Relaxed structures: Ta9Co2S6

Biaxial strain was applied to Ta9Co2S6 in the (0001) plane. Positive strain is tensile. Indices refer to the conventional cell of the ordered crystal (P-62m). The atoms and the rest of the lattice relaxed, so that the only stress is the imposed one.

Ta9Co2S6 (P-62m), relaxed in PBE (VASP):
{"group": "P-62m", "cell": {"a": 10.278, "c": 3.346}, "sites": [["Co", "2c", "1/3", "2/3", 0], ["S", "3f", 0, 0.2955, 0], ["S", "3g", 0, 0.7268, 0.5], ["Ta", "3f", 0, 0.5438, 0], ["Ta", "6k", 0.2009, 0.4634, 0.5]]}

Ta9Co2S6 (P-62m), -1.5% biaxial strain in the (0001) plane, relaxed in PBE (VASP):
{"group": "P-62m", "cell": {"a": 10.124, "c": 3.392}, "sites": [["Co", "2c", "1/3", "2/3", 0], ["S", "3f", 0, 0.2948, 0], ["S", "3g", 0, 0.7313, 0.5], ["Ta", "3f", 0, 0.5467, 0], ["Ta", "6k", 0.1992, 0.4635, 0.5]]}

Ta9Co2S6 (P-62m), -0.75% biaxial strain in the (0001) plane, relaxed in PBE (VASP):
{"group": "P-62m", "cell": {"a": 10.201, "c": 3.369}, "sites": [["Co", "2c", "1/3", "2/3", 0], ["S", "3f", 0, 0.2952, 0], ["S", "3g", 0, 0.7291, 0.5], ["Ta", "3f", 0, 0.5453, 0], ["Ta", "6k", 0.2001, 0.4635, 0.5]]}

Ta9Co2S6 (P-62m), +0.75% biaxial strain in the (0001) plane, relaxed in PBE (VASP):
{"group": "P-62m", "cell": {"a": 10.356, "c": 3.324}, "sites": [["Co", "2c", "1/3", "2/3", 0], ["S", "3f", 0, 0.2962, 0], ["S", "3g", 0, 0.7247, 0.5], ["Ta", "3f", 0, 0.5426, 0], ["Ta", "6k", 0.2019, 0.4634, 0.5]]}

Ta9Co2S6 (P-62m), +1.5% biaxial strain in the (0001) plane, relaxed in PBE (VASP):
{"group": "P-62m", "cell": {"a": 10.433, "c": 3.304}, "sites": [["Co", "2c", "1/3", "2/3", 0], ["S", "3f", 0, 0.2971, 0], ["S", "3g", 0, 0.7227, 0.5], ["Ta", "3f", 0, 0.5414, 0], ["Ta", "6k", 0.2029, 0.4635, 0.5]]}

Ta9Co2S6 (P-62m), +1.5% biaxial strain in the (0001) plane, other dimensions held, relaxed in PBE (VASP):
{"group": "P-62m", "cell": {"a": 10.433, "c": 3.346}, "sites": [["Co", "2c", "1/3", "2/3", 0], ["S", "3f", 0, 0.2983, 0], ["S", "3g", 0, 0.7218, 0.5], ["Ta", "3f", 0, 0.5418, 0], ["Ta", "6k", 0.2031, 0.4644, 0.5]]}
